Relaxed structures: HfTi2O6

In HfTi2O6, one Hf atom in 4 was replaced by Zr or Er. All runs used one cell of 36 atoms, in which the atoms and the lattice relaxed.

Zr substituting for Hf in HfTi2O6 (C2), 1 in 4, relaxed in PBEsol (VASP):
36
Lattice="-0.0491 5.731 6.3947 -0.0491 -5.731 6.3947 10.2863 0 -0.0783" pbc="T T T"
O 6.247 -1.005 1.131
Ti 7.691 -1.473 2.108
Ti 2.517 1.383 2.149
O 2.22 -0.189 3.003
O 7.364 2.68 2.956
O 8.021 -0.179 3.333
O 2.849 2.682 3.366
Ti 2.564 -1.485 4.221
Ti 7.704 1.39 4.182
O 9.16 -3.88 5.151
O 4.005 -1.007 5.198
O 9.139 1.874 5.164
O 6.298 -4.541 5.263
O 1.147 -1.694 5.32
O 6.28 1.18 5.274
O 1.127 4.062 5.308
Zr 5.094 -5.627 6.356
Hf -0.049 -2.774 6.395
Hf 5.094 0.097 6.356
Hf -0.049 2.974 6.395
O 3.89 -4.541 7.449
O 9.041 -1.694 7.391
O 3.908 1.18 7.437
O 9.061 4.062 7.403
O 6.183 -1.007 7.513
O 1.049 1.874 7.547
O 1.028 -3.88 7.561
Ti 7.624 -1.485 8.491
Ti 2.484 1.39 8.529
O 7.339 2.682 9.345
O 2.167 -0.179 9.379
O 7.968 -0.189 9.708
O 2.824 2.68 9.756
Ti 2.498 -1.473 10.604
Ti 7.671 1.383 10.563
O 3.941 -1.005 11.58
